Computed properties of CuInSn (P21/m)

The starting structure is a calculated one from the Alexandria database (agm003061503).

Structure relaxed by PBEsol in a DFT program. Relaxed separately: the machine-learned potential MACE-MPA-0.

Computing times, on virtual CPUs of a shared AMD EPYC server
Method | k-points | One run
PBEsol | 8×10×7 | 89 s on 1 CPU
r2SCAN+SOC | 8×10×7 | 2.6 min on 8 CPUs
HSE06 | 7×8×6 | 77 s on 6 CPUs
HSEsol | 7×8×6 | 88 s on 6 CPUs
MACE-MPA-0 | n/a | under 1 s on 1 CPU
One run is the wall time to compute the 6-atom cell from scratch, at fixed geometry with those k-points, plus any analysis of its bands, orbitals and charges, which differs between methods.

The plasma energy is the unscreened one, from the bands' slopes on the Fermi surface, which was sampled on a fine grid of its own, and not on the k-mesh. It is not the plasmon's energy, which is shifted by transitions between bands. Among metals that have been measured, Drude fits to optical data mostly come within 10% of such values for simple and noble metals. They are up to about 40% lower for transition metals and their compounds, and lower still for strongly correlated ones. The mean over directions is a root mean square. The resistivity is only the part that phonons cause in a perfect, ordered crystal, by the Boltzmann equation with harmonic phonons and no thermal expansion. In tests, half of 74 compounds measured 1.1 to 2 times r2SCAN's value, or 1.2 to 2.1 times PBEsol's, in part from their defects. A quarter measured more, carbides often several times as much, and a few about a third less than was computed. The mean over directions is the inverse of the mean conductivity, and is near a polycrystal's value.

data_CuInSn
_symmetry_space_group_name_H-M 'P21/m'
_symmetry_Int_Tables_number 11
_cell_length_a 4.924
_cell_length_b 4.112
_cell_length_c 6.315
_cell_angle_alpha 90
_cell_angle_beta 96.26
_cell_angle_gamma 90
loop_
_atom_site_label
_atom_site_fract_x
_atom_site_fract_y
_atom_site_fract_z
Cu1 0.1498 0.75 0.0307
In1 0.1996 0.25 0.3306
Sn1 0.3323 0.25 0.7947

Formation energy (eV/atom): PBEsol gives −0.004, MACE-MPA-0 gives 0.013
Volume per atom (Å³): PBEsol gives 21.18, MACE-MPA-0 gives 22.52
Resistivity from phonons at 300 K (mean over directions), in μΩ cm: PBEsol gives 12.2
Drude plasma energy (mean over directions), in eV: PBEsol gives 6.66

It has no band gap in PBEsol. It has none in HSE06 or HSEsol either.

At 0 K, PBEsol finds no imaginary vibration in a supercell of 108 atoms, though MACE-MPA-0 finds almost no stiffness against one strain.